Relaxed structures: PPbF7

In PPbF7, every Pb atom was replaced by Si or Sn. Each began in the structure of PPbF7, and the atoms and the lattice relaxed within its symmetry.

PPbF7 (P-1), relaxed in optPBE-vdW (VASP):
{"group": "P-1", "cell": {"a": 4.641, "b": 7.223, "c": 7.389, "alpha": 106.07, "beta": 101.02, "gamma": 90.99}, "sites": [["F", "2i", 0.0914, 0.0664, 0.8389], ["F", "2i", 0.1436, 0.183, 0.5805], ["F", "2i", 0.2115, 0.3918, 0.8901], ["F", "2i", 0.2794, 0.5848, 0.5869], ["F", "2i", 0.3868, 0.6866, 0.2577], ["F", "2i", 0.441, 0.7979, 0.9988], ["F", "2i", 0.4874, 0.9881, 0.6914], ["P", "2i", 0.3526, 0.1892, 0.7898], ["Pb", "2i", 0.1797, 0.3404, 0.2923]]}

PPbF7 (P-1), relaxed in r2SCAN+rVV10+SOC (our DFT code):
{"group": "P-1", "cell": {"a": 4.552, "b": 7.052, "c": 7.22, "alpha": 106.14, "beta": 101.96, "gamma": 90.39}, "sites": [["F", "2i", 0.0891, 0.0693, 0.8362], ["F", "2i", 0.1407, 0.1843, 0.5755], ["F", "2i", 0.2152, 0.3958, 0.8877], ["F", "2i", 0.2804, 0.5823, 0.5859], ["F", "2i", 0.3845, 0.6893, 0.26], ["F", "2i", 0.4377, 0.7993, 0.9988], ["F", "2i", 0.4837, 0.9841, 0.6888], ["P", "2i", 0.3526, 0.1889, 0.7875], ["Pb", "2i", 0.1757, 0.342, 0.2887]]}

PPbF7 (P-1), relaxed in LDA (CP2K):
{"group": "P-1", "cell": {"a": 4.475, "b": 6.977, "c": 7.105, "alpha": 106.15, "beta": 101.73, "gamma": 90.83}, "sites": [["F", "2i", 0.082, 0.0682, 0.84], ["F", "2i", 0.1336, 0.1841, 0.574], ["F", "2i", 0.2163, 0.3982, 0.8921], ["F", "2i", 0.2812, 0.5811, 0.5878], ["F", "2i", 0.3794, 0.6903, 0.2617], ["F", "2i", 0.4345, 0.8003, 0.9949], ["F", "2i", 0.4794, 0.98, 0.6864], ["P", "2i", 0.3514, 0.1881, 0.7881], ["Pb", "2i", 0.1739, 0.3415, 0.2881]]}

PSiF7 (P-1), unstable to distortion according to a learned potential, relaxed in rVV10 (our DFT code):
{"group": "P-1", "cell": {"a": 4.761, "b": 7.382, "c": 7.624, "alpha": 105.79, "beta": 95.13, "gamma": 93.29}, "sites": [["F", "2i", 0.0875, 0.0928, 0.8516], ["F", "2i", 0.1084, 0.2081, 0.5247], ["F", "2i", 0.2299, 0.3942, 0.8923], ["F", "2i", 0.233, 0.5652, 0.5588], ["F", "2i", 0.3901, 0.6895, 0.25], ["F", "2i", 0.4486, 0.7982, 0.9824], ["F", "2i", 0.4555, 0.0087, 0.6985], ["P", "2i", 0.38, 0.2023, 0.8338], ["Si", "2i", 0.0973, 0.3272, 0.3693]]}

PSiF7 (P-1), unstable to distortion according to a learned potential, relaxed in r2SCAN+rVV10+SOC (our DFT code):
{"group": "P-1", "cell": {"a": 4.756, "b": 7.265, "c": 7.459, "alpha": 106.2, "beta": 95.95, "gamma": 91.91}, "sites": [["F", "2i", 0.0893, 0.0997, 0.8478], ["F", "2i", 0.099, 0.2081, 0.5226], ["F", "2i", 0.2294, 0.5566, 0.5572], ["F", "2i", 0.2388, 0.3976, 0.8912], ["F", "2i", 0.4016, 0.6998, 0.2629], ["F", "2i", 0.4458, 0.8015, 0.988], ["F", "2i", 0.4474, 0.0021, 0.6942], ["P", "2i", 0.3783, 0.2003, 0.8287], ["Si", "2i", 0.0941, 0.3288, 0.368]]}

PSiF7 (P-1), unstable to distortion according to a learned potential, relaxed in LDA (CP2K):
{"group": "P-1", "cell": {"a": 4.583, "b": 6.987, "c": 7.197, "alpha": 105.54, "beta": 97.58, "gamma": 92.18}, "sites": [["F", "2i", 0.075, 0.0862, 0.8384], ["F", "2i", 0.1134, 0.2007, 0.531], ["F", "2i", 0.2208, 0.4015, 0.8871], ["F", "2i", 0.2409, 0.5624, 0.5606], ["F", "2i", 0.3909, 0.6876, 0.2585], ["F", "2i", 0.4487, 0.8, 0.9817], ["F", "2i", 0.4573, 0.9966, 0.6899], ["P", "2i", 0.3708, 0.2002, 0.8212], ["Si", "2i", 0.1075, 0.326, 0.3626]]}

PSnF7 (P-1), relaxed in rVV10 (our DFT code):
{"group": "P-1", "cell": {"a": 4.608, "b": 7.115, "c": 7.318, "alpha": 105.31, "beta": 100.46, "gamma": 91.76}, "sites": [["F", "2i", 0.083, 0.0659, 0.8337], ["F", "2i", 0.1499, 0.1865, 0.574], ["F", "2i", 0.2123, 0.3956, 0.8854], ["F", "2i", 0.2808, 0.5821, 0.5806], ["F", "2i", 0.378, 0.6824, 0.2575], ["F", "2i", 0.4465, 0.798, 0.9974], ["F", "2i", 0.4871, 0.9882, 0.6908], ["P", "2i", 0.3527, 0.1911, 0.7903], ["Sn", "2i", 0.196, 0.3435, 0.305]]}

PSnF7 (P-1), relaxed in optPBE-vdW (VASP):
{"group": "P-1", "cell": {"a": 4.646, "b": 7.165, "c": 7.373, "alpha": 105.31, "beta": 100.4, "gamma": 91.86}, "sites": [["F", "2i", 0.0841, 0.0672, 0.8333], ["F", "2i", 0.1511, 0.1871, 0.5759], ["F", "2i", 0.2139, 0.3944, 0.8846], ["F", "2i", 0.2843, 0.5813, 0.5794], ["F", "2i", 0.381, 0.6833, 0.2576], ["F", "2i", 0.449, 0.7983, 0], ["F", "2i", 0.484, 0.9899, 0.6909], ["P", "2i", 0.3511, 0.1912, 0.7898], ["Sn", "2i", 0.2076, 0.3444, 0.3063]]}

PSnF7 (P-1), relaxed in r2SCAN+rVV10+SOC (our DFT code):
{"group": "P-1", "cell": {"a": 4.598, "b": 6.993, "c": 7.232, "alpha": 105.17, "beta": 101.52, "gamma": 91.36}, "sites": [["F", "2i", 0.0842, 0.0703, 0.8273], ["F", "2i", 0.1552, 0.1896, 0.57], ["F", "2i", 0.2215, 0.3984, 0.8798], ["F", "2i", 0.2912, 0.5799, 0.5769], ["F", "2i", 0.3765, 0.6852, 0.2585], ["F", "2i", 0.447, 0.8005, 0.0012], ["F", "2i", 0.482, 0.9866, 0.6887], ["P", "2i", 0.3525, 0.1913, 0.7868], ["Sn", "2i", 0.2218, 0.347, 0.3025]]}

PSnF7 (P-1), relaxed in LDA (CP2K):
{"group": "P-1", "cell": {"a": 4.469, "b": 6.945, "c": 7.081, "alpha": 105.68, "beta": 101.7, "gamma": 91.08}, "sites": [["F", "2i", 0.0778, 0.0698, 0.8363], ["F", "2i", 0.1354, 0.1854, 0.569], ["F", "2i", 0.2177, 0.4, 0.8867], ["F", "2i", 0.2799, 0.5782, 0.582], ["F", "2i", 0.3769, 0.6899, 0.2641], ["F", "2i", 0.4367, 0.8001, 0.9958], ["F", "2i", 0.4773, 0.9801, 0.6858], ["P", "2i", 0.3511, 0.1889, 0.7875], ["Sn", "2i", 0.179, 0.345, 0.2971]]}
